Relaxed structures from a DFT study of interstitial P in MoSe2 (P63/mmc)

They can include metastable forms and reference structures, such as a clean host or a free molecule. Learned potentials proposed many of the starting structures, and made any amorphous part.

A periodic cell (Mo18PSe36, charge -3), relaxed in r2SCAN+rVV10:
55
Lattice="9.916 0 0 4.958 8.5875 0 0 0 13.0926" pbc="T T T"
P 4.955 8.583 -0.001
Se 1.66 0.963 1.719
Se 4.962 0.987 1.724
Se 8.267 0.957 1.708
Se 3.331 3.818 1.732
Se 6.597 3.813 1.732
Se 9.918 3.805 1.711
Se 4.957 6.699 1.692
Se 8.255 6.686 1.71
Se 11.574 6.687 1.714
Mo 3.311 1.918 3.43
Mo 6.599 1.927 3.435
Mo 9.917 1.901 3.391
Mo 4.969 4.753 3.443
Mo 8.256 4.76 3.365
Mo 11.57 4.758 3.361
Mo 6.598 7.641 3.384
Mo 13.226 7.637 3.382
Mo 9.907 7.655 3.356
Se 8.268 0.955 5.047
Se 9.919 3.832 5.029
Se 4.959 6.688 5.047
Se 8.277 6.679 5.016
Se 11.547 6.675 5.015
Se 1.65 0.952 5.054
Se 4.957 0.953 5.062
Se 3.294 3.827 5.06
Se 6.632 3.826 5.065
Se 9.914 1.899 8.039
Se 8.242 4.761 8.021
Se 11.579 4.761 8.026
Se 6.604 7.632 8.039
Se 9.917 7.634 8.024
Se 13.224 7.635 8.031
Se 3.326 1.912 8.07
Se 6.597 1.908 8.07
Se 4.954 4.755 8.057
Mo 9.906 3.835 9.646
Mo 4.966 0.931 9.729
Mo 8.274 0.946 9.702
Mo 1.647 0.95 9.703
Mo 3.303 3.83 9.725
Mo 6.618 3.827 9.722
Mo 4.955 6.686 9.695
Mo 8.274 6.662 9.652
Mo 11.564 6.67 9.655
Se 3.3 1.9 11.372
Se 6.618 1.901 11.375
Se 9.917 1.896 11.385
Se 4.955 4.781 11.375
Se 8.275 4.775 11.355
Se 11.544 4.771 11.355
Se 6.607 7.63 11.377
Se 9.913 7.601 11.363
Se 13.216 7.626 11.372

A periodic cell (Mo18PSe36, charge -1), relaxed in r2SCAN+rVV10:
55
Lattice="9.916 0 0 4.958 8.5875 0 0 0 13.0926" pbc="T T T"
Se 1.662 0.942 1.477
Se 4.956 0.932 1.476
Se 8.255 0.94 1.478
Se 3.318 3.818 1.484
Se 6.599 3.816 1.484
Se 9.916 3.817 1.477
Se 4.957 6.659 1.484
Se 8.274 6.675 1.475
Se 11.553 6.674 1.477
Mo 3.322 1.901 3.122
Mo 6.587 1.899 3.122
Mo 9.913 1.895 3.124
Mo 8.252 4.778 3.12
Mo 11.575 4.775 3.122
Mo 6.62 7.602 3.121
Mo 13.208 7.601 3.122
Mo 4.957 4.76 3.151
Mo 9.91 7.62 3.154
Se 1.707 0.912 4.726
Se 8.213 0.914 4.727
Se 9.916 3.873 4.729
Se 4.958 0.947 4.81
Se 3.304 3.807 4.806
Se 6.617 3.803 4.805
Se 4.957 6.675 4.804
Se 8.258 6.666 4.809
Se 11.569 6.668 4.81
Se 9.929 1.919 6.786
Se 3.257 1.891 8.328
Se 6.652 1.888 8.328
Se 8.298 4.749 8.328
Se 11.528 4.747 8.329
Se 4.96 4.778 8.302
Se 9.905 7.63 8.318
Se 6.605 7.682 8.328
Se 13.223 7.684 8.327
P 9.919 1.912 8.846
Mo 4.957 0.979 9.969
Mo 3.302 3.819 9.959
Mo 6.623 3.813 9.962
Mo 4.958 6.702 9.964
Mo 8.236 6.669 9.976
Mo 11.589 6.674 9.969
Mo 1.72 0.918 10.096
Mo 8.204 0.923 10.091
Mo 9.915 3.901 10.095
Se 4.959 4.775 11.595
Se 9.912 7.632 11.599
Se 3.358 1.946 11.666
Se 6.558 1.935 11.665
Se 9.915 1.912 11.719
Se 8.207 4.798 11.669
Se 11.625 4.8 11.664
Se 6.606 7.577 11.671
Se 13.217 7.58 11.667

A periodic cell (Mo18PSe36, charge +1), relaxed in r2SCAN+rVV10:
55
Lattice="9.916 0 0 4.958 8.5875 0 0 0 13.0926" pbc="T T T"
Se 1.657 0.946 1.522
Se 4.956 0.941 1.546
Se 8.258 0.943 1.522
Se 3.33 3.799 1.514
Se 6.587 3.796 1.513
Se 9.915 3.825 1.495
Se 4.958 6.664 1.542
Se 8.258 6.7 1.51
Se 11.575 6.697 1.51
Mo 8.219 4.793 3.129
Mo 11.606 4.79 3.13
Mo 3.295 1.899 3.19
Mo 6.611 1.896 3.189
Mo 9.912 1.895 3.156
Mo 4.957 4.748 3.191
Mo 6.609 7.627 3.185
Mo 9.913 7.613 3.189
Mo 13.218 7.623 3.184
Se 9.915 3.898 4.661
Se 1.644 0.948 4.837
Se 4.958 0.941 4.849
Se 8.27 0.944 4.833
Se 3.299 3.814 4.842
Se 6.621 3.81 4.842
Se 4.96 6.667 4.847
Se 8.253 6.672 4.84
Se 11.578 6.668 4.841
Se 9.913 2.769 7.105
Se 8.168 4.844 8.24
Se 3.284 1.872 8.29
Se 6.618 1.862 8.294
Se 4.958 4.769 8.275
Se 11.658 4.849 8.255
Se 6.614 7.616 8.273
Se 9.913 7.634 8.291
Se 13.218 7.63 8.283
P 9.922 1.537 8.799
Mo 9.918 3.79 9.787
Mo 3.307 3.795 9.919
Mo 6.618 3.788 9.917
Mo 8.239 6.668 9.944
Mo 11.589 6.676 9.95
Mo 4.95 0.965 9.952
Mo 4.961 6.685 9.954
Mo 1.779 0.832 10.053
Mo 8.146 0.849 10.056
Se 8.301 4.714 11.529
Se 11.527 4.715 11.531
Se 9.922 1.888 11.593
Se 4.964 4.747 11.572
Se 9.91 7.612 11.593
Se 3.344 1.934 11.652
Se 6.558 1.925 11.651
Se 6.626 7.532 11.676
Se 13.208 7.547 11.672

A periodic cell (Mo18PSe36, charge -2, atomic moments summing to 0.8 μB), relaxed in r2SCAN+rVV10:
55
Lattice="9.916 0 0 4.958 8.5875 0 0 0 13.0926" pbc="T T T"
P 4.956 8.584 -0.001
Se 1.679 0.977 1.734
Se 4.957 0.98 1.721
Se 8.271 0.96 1.704
Se 3.323 3.812 1.724
Se 6.594 3.809 1.72
Se 9.916 3.809 1.708
Se 4.96 6.702 1.693
Se 8.257 6.684 1.704
Se 11.566 6.682 1.708
Mo 3.319 1.922 3.433
Mo 6.598 1.92 3.42
Mo 9.927 1.905 3.387
Mo 4.961 4.756 3.418
Mo 8.251 4.762 3.357
Mo 11.567 4.757 3.36
Mo 6.612 7.649 3.378
Mo 9.904 7.645 3.358
Mo 13.22 7.639 3.367
Se 8.269 0.955 5.035
Se 6.617 3.822 5.049
Se 9.913 3.831 5.024
Se 4.96 6.691 5.029
Se 8.272 6.674 5.015
Se 11.551 6.674 5.011
Se 4.963 0.944 5.058
Se 1.655 0.956 5.056
Se 3.296 3.835 5.056
Se 8.256 4.765 8.037
Se 11.577 4.752 8.03
Se 9.91 7.643 8.028
Se 13.219 7.632 8.03
Se 3.322 1.913 8.074
Se 6.602 1.913 8.071
Se 9.914 1.897 8.057
Se 4.96 4.756 8.062
Se 6.604 7.633 8.051
Mo 1.653 0.948 9.719
Mo 4.969 0.942 9.728
Mo 8.261 0.938 9.708
Mo 3.306 3.83 9.726
Mo 6.622 3.825 9.729
Mo 9.913 3.832 9.669
Mo 4.947 6.683 9.7
Mo 8.276 6.668 9.667
Mo 11.555 6.666 9.652
Se 3.307 1.905 11.378
Se 6.616 1.903 11.382
Se 9.914 1.889 11.389
Se 4.958 4.779 11.378
Se 8.28 4.779 11.366
Se 11.551 4.776 11.363
Se 6.603 7.628 11.382
Se 9.917 7.608 11.365
Se 13.196 7.611 11.354

A periodic cell (Mo18PSe36, atomic moments summing to 0.8 μB), relaxed in r2SCAN+rVV10:
55
Lattice="9.916 0 0 4.958 8.5875 0 0 0 13.0926" pbc="T T T"
Se 1.666 0.942 1.491
Se 4.957 0.933 1.494
Se 8.255 0.94 1.485
Se 3.318 3.817 1.495
Se 6.597 3.814 1.492
Se 9.918 3.82 1.494
Se 4.952 6.659 1.494
Se 8.276 6.677 1.483
Se 11.557 6.672 1.497
Mo 3.325 1.913 3.141
Mo 6.593 1.898 3.136
Mo 9.907 1.892 3.13
Mo 8.24 4.782 3.132
Mo 11.587 4.768 3.146
Mo 6.616 7.59 3.131
Mo 13.211 7.607 3.139
Mo 4.954 4.759 3.168
Mo 9.912 7.62 3.17
Se 1.702 0.899 4.723
Se 9.898 3.871 4.735
Se 8.224 0.923 4.752
Se 4.965 0.952 4.821
Se 3.31 3.81 4.829
Se 6.613 3.807 4.817
Se 4.959 6.673 4.818
Se 8.258 6.666 4.82
Se 11.577 6.67 4.824
Se 10.155 2.016 6.76
Se 3.274 1.889 8.322
Se 6.632 1.889 8.31
Se 4.945 4.77 8.3
Se 8.276 4.753 8.312
Se 11.532 4.76 8.322
Se 9.898 7.627 8.309
Se 6.599 7.663 8.312
Se 13.213 7.668 8.31
P 9.891 1.906 8.833
Mo 4.953 0.971 9.964
Mo 3.288 3.811 9.958
Mo 6.614 3.808 9.955
Mo 4.948 6.699 9.956
Mo 8.231 6.666 9.963
Mo 11.578 6.674 9.963
Mo 1.718 0.919 10.065
Mo 8.186 0.914 10.061
Mo 9.913 3.903 10.066
Se 4.951 4.772 11.59
Se 9.902 7.628 11.596
Se 3.342 1.931 11.66
Se 6.557 1.928 11.656
Se 9.905 1.908 11.688
Se 8.206 4.792 11.655
Se 11.606 4.796 11.66
Se 6.599 7.581 11.656
Se 13.209 7.583 11.656

A periodic cell (Mo18PSe36, charge +1), relaxed in r2SCAN+rVV10:
55
Lattice="9.916 0 0 4.958 8.5875 0 0 0 13.0926" pbc="T T T"
Se 9.916 3.926 1.494
Se 8.355 6.625 1.49
Se 11.492 6.634 1.478
Se 4.963 0.94 1.609
Se 1.71 0.991 1.601
Se 8.215 1.007 1.607
Se 3.297 3.828 1.605
Se 6.623 3.825 1.588
Se 4.977 6.612 1.607
Mo 3.334 1.924 3.257
Mo 6.578 1.933 3.257
Mo 9.923 2.224 3.256
Mo 4.963 4.727 3.258
Mo 8.298 4.792 3.255
Mo 11.52 4.809 3.255
Mo 6.891 7.482 3.254
Mo 12.941 7.472 3.252
Mo 9.925 7.564 3.253
P 14.867 8.58 3.251
Se 4.963 0.936 4.902
Se 1.71 0.989 4.911
Se 8.22 1.005 4.905
Se 3.294 3.828 4.908
Se 6.627 3.826 4.925
Se 4.977 6.617 4.903
Se 9.916 3.927 5.015
Se 8.355 6.626 5.016
Se 11.493 6.634 5.028
Se 3.303 1.907 8.147
Se 6.609 1.907 8.148
Se 4.956 4.77 8.147
Se 6.609 7.633 8.15
Se 13.221 7.634 8.15
Se 9.915 1.907 8.15
Se 8.26 4.769 8.153
Se 11.569 4.771 8.151
Se 9.916 7.634 8.153
Mo 1.657 0.959 9.806
Mo 4.961 0.96 9.805
Mo 8.267 0.959 9.806
Mo 3.311 3.819 9.805
Mo 6.613 3.819 9.805
Mo 9.92 3.82 9.806
Mo 4.962 6.683 9.806
Mo 8.267 6.684 9.806
Mo 11.575 6.684 9.806
Se 3.304 1.907 11.464
Se 6.609 1.907 11.463
Se 9.915 1.907 11.462
Se 4.956 4.769 11.463
Se 8.259 4.768 11.458
Se 11.57 4.769 11.458
Se 6.608 7.633 11.462
Se 9.916 7.634 11.46
Se 13.222 7.633 11.462

A periodic cell (Mo38PSe76, atomic moments summing to 0.8 μB), relaxed in r2SCAN+rVV10:
115
Lattice="-11.5687 -8.5875 0 -13.2214 5.725 0 -6.6107 0 -13.0926" pbc="T T T"
Se -16.5 -7.65 -11.492
Se -21.517 -4.757 -11.469
Se -14.842 -4.755 -11.469
Se -18.178 -4.745 -11.489
Se -8.281 0.936 -11.496
Se -19.838 3.776 -11.477
Se -24.792 -4.772 -11.418
Se -26.406 -1.912 -11.438
Se -23.137 -1.896 -11.415
Se -19.841 -1.87 -11.45
Se -16.515 -1.88 -11.438
Se -13.22 -1.911 -11.411
Se -9.937 -1.934 -11.441
Se -18.174 0.947 -11.417
Se -14.869 0.949 -11.414
Se -11.598 0.941 -11.441
Se -24.784 0.952 -11.413
Se -21.492 0.951 -11.418
Se -16.496 3.785 -11.447
Mo -18.185 -6.687 -9.862
Mo -14.846 -6.664 -9.826
Mo -26.444 -3.818 -9.768
Mo -23.142 -3.813 -9.768
Mo -19.865 -3.792 -9.836
Mo -16.498 -3.805 -9.824
Mo -13.217 -3.819 -9.76
Mo -24.782 -0.952 -9.753
Mo -18.179 -0.96 -9.767
Mo -14.868 -0.952 -9.754
Mo -11.565 -0.956 -9.765
Mo -8.268 -0.977 -9.829
Mo -21.484 -0.949 -9.758
Mo -23.137 1.905 -9.755
Mo -19.834 1.901 -9.771
Mo -16.519 1.899 -9.759
Mo -13.224 1.907 -9.758
Mo -9.935 1.909 -9.83
Mo -18.175 4.725 -9.84
Se -16.484 -7.685 -8.259
Se -18.199 -4.718 -8.256
Se -8.293 0.935 -8.226
Se -21.475 -4.779 -8.141
Se -14.885 -4.781 -8.127
Se -11.568 -4.768 -8.09
Se -26.454 -1.9 -8.117
Se -23.131 -1.912 -8.094
Se -19.834 -1.922 -8.118
Se -16.522 -1.926 -8.116
Se -13.211 -1.91 -8.096
Se -9.896 -1.898 -8.114
Se -18.181 0.947 -8.103
Se -21.478 0.958 -8.096
Se -14.869 0.953 -8.089
Se -11.549 0.964 -8.117
Se -19.83 3.826 -8.141
Se -16.539 3.817 -8.121
Se -13.222 3.822 -8.101
Se -17.935 -6.549 -6.234
Se -11.588 -6.682 -4.814
Se -23.117 -3.829 -4.798
Se -13.26 -3.827 -4.793
Se -9.924 -3.797 -4.822
Se -21.477 -0.956 -4.819
Se -18.183 -0.967 -4.793
Se -14.89 -0.962 -4.816
Se -11.561 -0.941 -4.803
Se -19.836 1.945 -4.801
Se -16.54 1.927 -4.819
Se -13.215 1.914 -4.822
Se -14.896 4.788 -4.792
Se -14.922 -6.69 -4.709
Se -19.794 -3.849 -4.723
Se -16.57 -3.841 -4.712
Se -8.249 -0.887 -4.735
Se -4.976 -0.892 -4.724
Se -9.862 1.904 -4.735
P -6.626 1.91 -4.167
Mo -11.571 -4.767 -3.161
Mo -8.273 -4.764 -3.165
Mo -23.139 -1.898 -3.161
Mo -13.226 -1.897 -3.155
Mo -18.183 0.96 -3.156
Mo -14.88 0.96 -3.17
Mo -13.23 3.82 -3.156
Mo -13.213 -7.621 -3.113
Mo -21.488 -4.766 -3.094
Mo -14.882 -4.764 -3.081
Mo -19.848 -1.899 -3.124
Mo -16.518 -1.895 -3.115
Mo -9.915 -1.908 -3.133
Mo -6.617 -1.899 -3.096
Mo -11.578 0.969 -3.134
Mo -16.536 3.811 -3.123
Mo -8.347 0.918 -2.955
Mo -18.18 -4.676 -2.942
Mo -4.886 0.922 -2.942
Se -11.546 -6.664 -1.49
Se -23.171 -3.795 -1.488
Se -13.194 -3.792 -1.483
Se -9.925 -3.827 -1.5
Se -6.62 -3.842 -1.489
Se -11.582 -0.951 -1.491
Se -21.506 -0.93 -1.496
Se -18.186 -0.931 -1.481
Se -14.858 -0.925 -1.491
Se -16.525 1.889 -1.494
Se -13.249 1.914 -1.5
Se -14.868 4.762 -1.481
Se -14.795 -6.649 -1.378
Se -19.904 -3.749 -1.388
Se -16.47 -3.745 -1.377
Se -8.289 -1.034 -1.394
Se -4.945 -1.036 -1.389
Se -10.01 1.939 -1.393
Se -6.621 1.914 -1.311

A periodic cell (Mo38PSe76, charge -1), relaxed in r2SCAN+rVV10:
115
Lattice="-11.5687 -8.5875 0 -13.2214 5.725 0 -6.6107 0 -13.0926" pbc="T T T"
Se -16.503 -7.649 -11.487
Se -21.515 -4.756 -11.454
Se -14.843 -4.758 -11.459
Se -18.18 -4.749 -11.488
Se -8.283 0.935 -11.484
Se -19.834 3.778 -11.459
Se -24.791 -4.775 -11.396
Se -26.401 -1.919 -11.428
Se -23.135 -1.899 -11.396
Se -19.843 -1.871 -11.433
Se -16.521 -1.873 -11.43
Se -13.226 -1.912 -11.397
Se -9.945 -1.942 -11.428
Se -24.785 0.946 -11.398
Se -21.494 0.949 -11.4
Se -14.877 0.949 -11.392
Se -11.606 0.936 -11.425
Se -18.179 0.951 -11.4
Se -16.498 3.786 -11.426
Mo -18.18 -6.683 -9.85
Mo -14.848 -6.68 -9.823
Mo -26.443 -3.819 -9.751
Mo -23.139 -3.816 -9.751
Mo -19.849 -3.797 -9.825
Mo -16.512 -3.8 -9.825
Mo -13.22 -3.822 -9.751
Mo -18.182 -0.957 -9.753
Mo -11.571 -0.961 -9.751
Mo -8.275 -0.984 -9.821
Mo -19.836 1.903 -9.753
Mo -9.942 1.907 -9.822
Mo -18.171 4.742 -9.824
Mo -24.784 -0.957 -9.737
Mo -21.485 -0.951 -9.74
Mo -14.875 -0.955 -9.739
Mo -23.142 1.9 -9.739
Mo -16.526 1.901 -9.739
Mo -13.228 1.903 -9.739
Se -16.482 -7.662 -8.234
Se -18.181 -4.723 -8.236
Se -8.306 0.927 -8.232
Se -21.463 -4.786 -8.129
Se -14.897 -4.787 -8.129
Se -11.576 -4.773 -8.076
Se -26.46 -1.903 -8.101
Se -23.133 -1.916 -8.076
Se -19.831 -1.931 -8.102
Se -16.53 -1.932 -8.102
Se -13.219 -1.916 -8.082
Se -9.902 -1.902 -8.1
Se -18.187 0.948 -8.084
Se -14.876 0.949 -8.071
Se -21.481 0.957 -8.077
Se -11.552 0.958 -8.101
Se -19.832 3.837 -8.128
Se -16.544 3.824 -8.102
Se -13.221 3.82 -8.083
Se -18.169 -6.681 -6.179
Se -11.588 -6.677 -4.79
Se -23.107 -3.83 -4.768
Se -13.255 -3.823 -4.767
Se -9.912 -3.787 -4.791
Se -21.467 -0.959 -4.79
Se -18.179 -0.973 -4.763
Se -14.884 -0.963 -4.79
Se -11.544 -0.932 -4.764
Se -16.538 1.934 -4.79
Se -13.203 1.917 -4.791
Se -19.828 1.955 -4.767
Se -14.899 4.794 -4.763
Se -14.952 -6.689 -4.674
Se -19.776 -3.867 -4.676
Se -16.582 -3.867 -4.676
Se -8.239 -0.866 -4.676
Se -4.98 -0.869 -4.676
Se -9.839 1.898 -4.676
P -6.61 1.915 -4.123
Mo -13.217 -7.612 -3.089
Mo -21.485 -4.763 -3.052
Mo -14.874 -4.76 -3.05
Mo -11.564 -4.762 -3.136
Mo -8.265 -4.765 -3.136
Mo -23.136 -1.896 -3.137
Mo -19.842 -1.903 -3.089
Mo -16.512 -1.902 -3.089
Mo -13.218 -1.894 -3.128
Mo -9.905 -1.907 -3.09
Mo -6.609 -1.898 -3.051
Mo -18.176 0.958 -3.127
Mo -14.875 0.963 -3.144
Mo -11.573 0.977 -3.091
Mo -16.536 3.815 -3.089
Mo -13.227 3.825 -3.129
Mo -18.179 -4.682 -2.88
Mo -8.333 0.924 -2.879
Mo -4.889 0.922 -2.879
Se -11.544 -6.66 -1.469
Se -23.174 -3.787 -1.458
Se -13.183 -3.786 -1.456
Se -9.918 -3.832 -1.468
Se -6.612 -3.85 -1.457
Se -21.504 -0.931 -1.468
Se -18.176 -0.934 -1.454
Se -14.853 -0.923 -1.468
Se -11.578 -0.949 -1.456
Se -16.518 1.888 -1.468
Se -13.251 1.923 -1.47
Se -14.865 4.771 -1.455
Se -14.781 -6.638 -1.343
Se -19.908 -3.743 -1.343
Se -16.453 -3.739 -1.342
Se -8.281 -1.043 -1.342
Se -4.939 -1.046 -1.342
Se -10.014 1.948 -1.342
Se -6.612 1.918 -1.243

A periodic cell (Mo38PSe76, charge +1), relaxed in r2SCAN+rVV10:
115
Lattice="-11.5687 -8.5875 0 -13.2214 5.725 0 -6.6107 0 -13.0926" pbc="T T T"
Se -16.515 -7.634 -11.483
Se -21.536 -4.763 -11.505
Se -14.829 -4.769 -11.502
Se -18.182 -4.738 -11.544
Se -23.153 -1.892 -11.455
Se -19.855 -1.839 -11.512
Se -16.513 -1.841 -11.507
Se -18.182 0.989 -11.452
Se -14.87 0.985 -11.45
Se -8.274 0.952 -11.481
Se -19.835 3.823 -11.452
Se -24.807 -4.759 -11.442
Se -26.436 -1.907 -11.45
Se -13.208 -1.893 -11.446
Se -9.917 -1.903 -11.44
Se -24.778 0.963 -11.443
Se -21.494 0.984 -11.447
Se -11.581 0.96 -11.45
Se -16.523 3.829 -11.445
Mo -18.181 -6.658 -9.862
Mo -19.881 -3.761 -9.908
Mo -16.485 -3.764 -9.905
Mo -14.876 -6.662 -9.817
Mo -26.449 -3.805 -9.778
Mo -23.148 -3.805 -9.801
Mo -13.217 -3.808 -9.8
Mo -24.794 -0.942 -9.786
Mo -21.494 -0.929 -9.807
Mo -18.184 -0.937 -9.828
Mo -14.871 -0.928 -9.806
Mo -11.564 -0.941 -9.783
Mo -8.264 -0.943 -9.798
Mo -23.139 1.922 -9.776
Mo -19.837 1.923 -9.786
Mo -16.527 1.924 -9.786
Mo -13.223 1.924 -9.783
Mo -9.917 1.929 -9.82
Mo -18.182 4.781 -9.801
Se -18.184 -4.642 -8.372
Se -16.538 -7.607 -8.174
Se -21.464 -4.743 -8.175
Se -14.899 -4.745 -8.173
Se -19.839 -1.901 -8.181
Se -16.527 -1.9 -8.18
Se -8.254 0.985 -8.174
Se -11.577 -4.76 -8.123
Se -26.459 -1.886 -8.132
Se -23.135 -1.898 -8.137
Se -13.227 -1.897 -8.136
Se -9.91 -1.889 -8.12
Se -21.484 0.962 -8.125
Se -18.182 0.952 -8.139
Se -14.874 0.964 -8.127
Se -11.554 0.977 -8.135
Se -19.832 3.834 -8.131
Se -16.538 3.831 -8.124
Se -13.218 3.833 -8.123
Se -18.176 -5.839 -5.95
Se -23.154 -3.817 -4.852
Se -13.207 -3.817 -4.851
Se -16.428 -3.727 -4.851
Se -21.498 -0.919 -4.857
Se -18.18 -0.924 -4.853
Se -14.857 -0.929 -4.859
Se -14.893 -6.712 -4.798
Se -11.574 -6.681 -4.849
Se -9.918 -3.808 -4.841
Se -19.932 -3.721 -4.849
Se -8.273 -0.967 -4.784
Se -4.946 -0.968 -4.782
Se -11.559 -0.948 -4.824
Se -19.832 1.941 -4.812
Se -16.527 1.919 -4.837
Se -13.22 1.914 -4.843
Se -9.898 1.88 -4.797
Se -14.886 4.772 -4.822
P -6.609 1.542 -4.255
Mo -18.182 -4.784 -3.31
Mo -13.204 -7.624 -3.161
Mo -21.503 -4.769 -3.184
Mo -14.856 -4.774 -3.185
Mo -11.565 -4.774 -3.185
Mo -8.272 -4.764 -3.174
Mo -23.133 -1.9 -3.193
Mo -19.849 -1.866 -3.186
Mo -16.511 -1.87 -3.188
Mo -13.224 -1.903 -3.187
Mo -18.173 0.959 -3.173
Mo -14.874 0.958 -3.183
Mo -11.585 0.97 -3.161
Mo -13.224 3.819 -3.179
Mo -9.922 -1.932 -3.147
Mo -6.61 -1.905 -3.115
Mo -16.52 3.793 -3.143
Mo -4.823 0.85 -3.011
Mo -8.396 0.852 -3.013
Se -19.807 -3.823 -1.583
Se -16.554 -3.826 -1.586
Se -11.544 -6.676 -1.521
Se -23.141 -3.8 -1.526
Se -13.217 -3.806 -1.528
Se -9.932 -3.841 -1.505
Se -6.61 -3.844 -1.502
Se -18.179 -0.953 -1.519
Se -11.591 -0.952 -1.515
Se -21.492 -0.948 -1.519
Se -14.87 -0.948 -1.522
Se -16.515 1.882 -1.502
Se -13.243 1.918 -1.514
Se -6.611 1.917 -1.475
Se -14.854 4.772 -1.506
Se -14.79 -6.635 -1.444
Se -8.293 -1.047 -1.41
Se -4.927 -1.047 -1.406
Se -9.997 1.957 -1.444

A periodic cell (Mo18PSe36, atomic moments summing to 0.8 μB), relaxed in r2SCAN+rVV10:
55
Lattice="9.916 0 0 4.958 8.5875 0 0 0 13.0926" pbc="T T T"
Se 4.964 0.949 1.507
Se 1.67 0.957 1.493
Se 8.26 0.954 1.501
Se 3.338 3.827 1.501
Se 6.611 3.828 1.503
Se 9.926 3.834 1.499
Se 4.974 6.668 1.502
Se 8.279 6.691 1.502
Se 11.565 6.692 1.492
Mo 3.318 1.914 3.148
Mo 6.592 1.925 3.149
Mo 9.924 1.905 3.138
Mo 8.249 4.789 3.146
Mo 11.6 4.791 3.135
Mo 6.623 7.625 3.146
Mo 13.226 7.601 3.138
Mo 4.97 4.77 3.174
Mo 9.92 7.631 3.174
Se 8.226 0.911 4.735
Se 9.945 3.893 4.73
Se 1.697 0.937 4.764
Se 4.961 0.965 4.826
Se 3.318 3.825 4.826
Se 6.626 3.822 4.836
Se 4.971 6.685 4.827
Se 8.263 6.686 4.828
Se 11.584 6.682 4.824
Se 9.704 2.07 6.762
Se 3.272 1.884 8.305
Se 6.634 1.876 8.319
Se 11.548 4.745 8.309
Se 4.969 4.761 8.292
Se 8.292 4.754 8.312
Se 9.915 7.617 8.304
Se 6.612 7.657 8.3
Se 13.227 7.657 8.306
P 9.933 1.888 8.829
Mo 3.311 3.807 9.945
Mo 4.967 6.69 9.947
Mo 4.959 0.964 9.956
Mo 6.635 3.8 9.952
Mo 8.246 6.665 9.96
Mo 11.598 6.665 9.954
Mo 1.735 0.901 10.058
Mo 8.204 0.914 10.062
Mo 9.921 3.894 10.06
Se 3.352 1.929 11.647
Se 4.966 4.764 11.58
Se 11.622 4.787 11.644
Se 9.919 7.619 11.586
Se 13.225 7.574 11.646
Se 6.566 1.919 11.651
Se 9.922 1.899 11.683
Se 8.224 4.787 11.653
Se 6.614 7.572 11.651

A periodic cell (Mo18PSe36, charge +1), relaxed in HSE06:
55
Lattice="9.916 0 0 4.958 8.5875 0 0 0 13.0926" pbc="T T T"
Se 1.655 0.946 1.546
Se 8.259 0.943 1.546
Se 3.33 3.797 1.536
Se 6.587 3.794 1.535
Se 9.915 3.824 1.52
Se 8.256 6.7 1.531
Se 11.576 6.697 1.532
Se 4.955 0.941 1.569
Se 4.959 6.664 1.566
Mo 8.221 4.791 3.13
Mo 11.602 4.787 3.131
Mo 3.293 1.898 3.191
Mo 6.61 1.895 3.19
Mo 9.91 1.897 3.161
Mo 4.956 4.747 3.189
Mo 6.608 7.629 3.186
Mo 9.912 7.61 3.187
Mo 13.217 7.624 3.185
Se 9.914 3.899 4.657
Se 4.957 0.94 4.823
Se 8.27 0.946 4.816
Se 1.642 0.951 4.819
Se 3.298 3.814 4.817
Se 6.621 3.81 4.817
Se 4.96 6.666 4.822
Se 8.252 6.669 4.815
Se 11.578 6.665 4.816
Se 9.912 2.773 7.13
Se 3.285 1.871 8.315
Se 6.619 1.862 8.319
Se 4.959 4.772 8.299
Se 8.168 4.844 8.259
Se 11.661 4.849 8.272
Se 6.617 7.617 8.299
Se 9.914 7.635 8.315
Se 13.218 7.63 8.309
P 9.922 1.534 8.799
Mo 9.921 3.792 9.775
Mo 3.308 3.798 9.918
Mo 6.62 3.791 9.916
Mo 8.241 6.665 9.944
Mo 11.59 6.673 9.949
Mo 4.951 0.966 9.953
Mo 4.963 6.689 9.955
Mo 1.776 0.832 10.051
Mo 8.15 0.849 10.056
Se 4.964 4.748 11.548
Se 8.303 4.713 11.506
Se 11.526 4.714 11.509
Se 3.346 1.935 11.627
Se 6.556 1.929 11.627
Se 9.922 1.893 11.561
Se 13.207 7.544 11.649
Se 9.911 7.613 11.569
Se 6.628 7.53 11.654

A periodic cell (Mo18PSe36, net moment 1 μB), relaxed in HSE06:
55
Lattice="9.916 0 0 4.958 8.5875 0 0 0 13.0926" pbc="T T T"
Se 1.664 0.942 1.511
Se 4.957 0.933 1.514
Se 8.256 0.94 1.505
Se 3.318 3.817 1.516
Se 6.596 3.813 1.513
Se 9.918 3.817 1.513
Se 4.952 6.658 1.514
Se 8.276 6.676 1.502
Se 11.558 6.671 1.517
Mo 3.321 1.909 3.138
Mo 6.594 1.896 3.134
Mo 9.905 1.89 3.133
Mo 8.242 4.779 3.128
Mo 11.582 4.766 3.143
Mo 6.616 7.592 3.127
Mo 13.211 7.609 3.136
Mo 4.953 4.759 3.163
Mo 9.91 7.619 3.164
Se 1.698 0.9 4.706
Se 8.226 0.924 4.736
Se 9.897 3.866 4.716
Se 4.964 0.952 4.792
Se 3.309 3.809 4.799
Se 6.613 3.807 4.788
Se 4.959 6.674 4.789
Se 8.256 6.665 4.79
Se 11.577 6.67 4.794
Se 10.165 2.022 6.766
Se 3.274 1.889 8.348
Se 6.633 1.889 8.339
Se 4.945 4.77 8.331
Se 8.277 4.755 8.34
Se 11.531 4.759 8.347
Se 9.899 7.627 8.34
Se 6.599 7.662 8.339
Se 13.212 7.669 8.338
P 9.892 1.908 8.83
Mo 4.953 0.973 9.967
Mo 3.288 3.812 9.962
Mo 6.617 3.808 9.96
Mo 4.95 6.701 9.96
Mo 8.231 6.667 9.968
Mo 11.58 6.674 9.967
Mo 1.716 0.921 10.065
Mo 8.19 0.917 10.064
Mo 9.913 3.902 10.068
Se 3.343 1.931 11.639
Se 6.555 1.929 11.637
Se 4.951 4.772 11.57
Se 8.204 4.794 11.637
Se 11.607 4.797 11.64
Se 6.599 7.581 11.637
Se 9.902 7.628 11.575
Se 13.209 7.582 11.637
Se 9.906 1.909 11.664
